Relaxed structures: ZnGa2O4

In ZnGa2O4, one Zn atom in 4 was replaced by Be, Rh or Re. All runs used one cell of 28 atoms, in which the atoms and the lattice relaxed.

Be substituting for Zn in ZnGa2O4 (Fd-3m), 1 in 4, relaxed in r2SCAN:
{"group": "P-4m2", "cell": {"a": 5.822, "c": 8.248}, "sites": [["Be", "1d", 0, 0, 0.5], ["Ga", "4j", 0, 0.2459, 0.1306], ["Ga", "4k", 0.2461, 0.5, 0.3803], ["O", "4j", 0, 0.2293, 0.8882], ["O", "4j", 0, 0.2516, 0.3771], ["O", "4k", 0.225, 0.5, 0.1424], ["O", "4k", 0.274, 0.5, 0.615], ["Zn", "1b", 0.5, 0.5, 0], ["Zn", "2g", 0, 0.5, 0.749]]}

Be substituting for Zn in ZnGa2O4 (Fd-3m), 1 in 4, relaxed in PBEsol:
{"group": "P-4m2", "cell": {"a": 5.831, "c": 8.259}, "sites": [["Be", "1d", 0, 0, 0.5], ["Ga", "4j", 0, 0.2459, 0.1307], ["Ga", "4k", 0.2458, 0.5, 0.3803], ["O", "4j", 0, 0.2299, 0.888], ["O", "4j", 0, 0.2508, 0.3774], ["O", "4k", 0.2256, 0.5, 0.142], ["O", "4k", 0.2735, 0.5, 0.6153], ["Zn", "1b", 0.5, 0.5, 0], ["Zn", "2g", 0, 0.5, 0.7492]]}

Be substituting for Zn in ZnGa2O4 (Fd-3m), 1 in 4, relaxed in r2SCAN+rVV10:
{"group": "P-4m2", "cell": {"a": 5.808, "c": 8.228}, "sites": [["Be", "1d", 0, 0, 0.5], ["Ga", "4j", 0, 0.2459, 0.1306], ["Ga", "4k", 0.246, 0.5, 0.3803], ["O", "4j", 0, 0.2296, 0.8882], ["O", "4j", 0, 0.2513, 0.3773], ["O", "4k", 0.2253, 0.5, 0.1422], ["O", "4k", 0.2739, 0.5, 0.6151], ["Zn", "1b", 0.5, 0.5, 0], ["Zn", "2g", 0, 0.5, 0.7491]]}

Rh substituting for Zn in ZnGa2O4 (Fd-3m), 1 in 4, spin-polarized, relaxed in r2SCAN:
{"group": "P-4m2", "cell": {"a": 5.929, "c": 8.395}, "sites": [["Ga", "4j", 0, 0.2522, 0.1213], ["Ga", "4k", 0.2527, 0.5, 0.3716], ["O", "4j", 0, 0.2259, 0.8861], ["O", "4j", 0, 0.2845, 0.3543], ["O", "4k", 0.2281, 0.5, 0.1333], ["O", "4k", 0.273, 0.5, 0.6123], ["Rh", "1d", 0, 0, 0.5], ["Zn", "1b", 0.5, 0.5, 0], ["Zn", "2g", 0, 0.5, 0.75]]}

Rh substituting for Zn in ZnGa2O4 (Fd-3m), 1 in 4, spin-polarized, relaxed in PBEsol:
{"group": "P-4m2", "cell": {"a": 5.933, "c": 8.398}, "sites": [["Ga", "4j", 0, 0.2519, 0.1216], ["Ga", "4k", 0.2528, 0.5, 0.3721], ["O", "4j", 0, 0.2265, 0.8858], ["O", "4j", 0, 0.2829, 0.3557], ["O", "4k", 0.2285, 0.5, 0.1334], ["O", "4k", 0.2725, 0.5, 0.6126], ["Rh", "1d", 0, 0, 0.5], ["Zn", "1b", 0.5, 0.5, 0], ["Zn", "2g", 0, 0.5, 0.7494]]}

Rh substituting for Zn in ZnGa2O4 (Fd-3m), 1 in 4, spin-polarized, relaxed in r2SCAN+rVV10:
{"group": "P-4m2", "cell": {"a": 5.913, "c": 8.373}, "sites": [["Ga", "4j", 0, 0.2522, 0.1213], ["Ga", "4k", 0.2527, 0.5, 0.3716], ["O", "4j", 0, 0.2261, 0.8859], ["O", "4j", 0, 0.2844, 0.3543], ["O", "4k", 0.2283, 0.5, 0.1332], ["O", "4k", 0.2727, 0.5, 0.6124], ["Rh", "1d", 0, 0, 0.5], ["Zn", "1b", 0.5, 0.5, 0], ["Zn", "2g", 0, 0.5, 0.7499]]}

Re substituting for Zn in ZnGa2O4 (Fd-3m), 1 in 4, relaxed in r2SCAN:
{"group": "P-4m2", "cell": {"a": 5.959, "c": 8.382}, "sites": [["Ga", "4j", 0, 0.2516, 0.121], ["Ga", "4k", 0.2556, 0.5, 0.3727], ["O", "4j", 0, 0.2241, 0.8848], ["O", "4j", 0, 0.2782, 0.3628], ["O", "4k", 0.2252, 0.5, 0.1362], ["O", "4k", 0.2727, 0.5, 0.6124], ["Re", "1d", 0, 0, 0.5], ["Zn", "1b", 0.5, 0.5, 0], ["Zn", "2g", 0, 0.5, 0.7516]]}

Re substituting for Zn in ZnGa2O4 (Fd-3m), 1 in 4, relaxed in PBEsol:
{"group": "P-4m2", "cell": {"a": 5.968, "c": 8.384}, "sites": [["Ga", "4j", 0, 0.2515, 0.1211], ["Ga", "4k", 0.2559, 0.5, 0.3729], ["O", "4j", 0, 0.2245, 0.8841], ["O", "4j", 0, 0.2756, 0.3651], ["O", "4k", 0.2253, 0.5, 0.136], ["O", "4k", 0.2721, 0.5, 0.6127], ["Re", "1d", 0, 0, 0.5], ["Zn", "1b", 0.5, 0.5, 0], ["Zn", "2g", 0, 0.5, 0.7512]]}

Re substituting for Zn in ZnGa2O4 (Fd-3m), 1 in 4, relaxed in r2SCAN+rVV10:
{"group": "P-4m2", "cell": {"a": 5.944, "c": 8.357}, "sites": [["Ga", "4j", 0, 0.2517, 0.121], ["Ga", "4k", 0.2556, 0.5, 0.3726], ["O", "4j", 0, 0.2242, 0.8845], ["O", "4j", 0, 0.2784, 0.3627], ["O", "4k", 0.2255, 0.5, 0.1359], ["O", "4k", 0.2725, 0.5, 0.6124], ["Re", "1d", 0, 0, 0.5], ["Zn", "1b", 0.5, 0.5, 0], ["Zn", "2g", 0, 0.5, 0.7515]]}
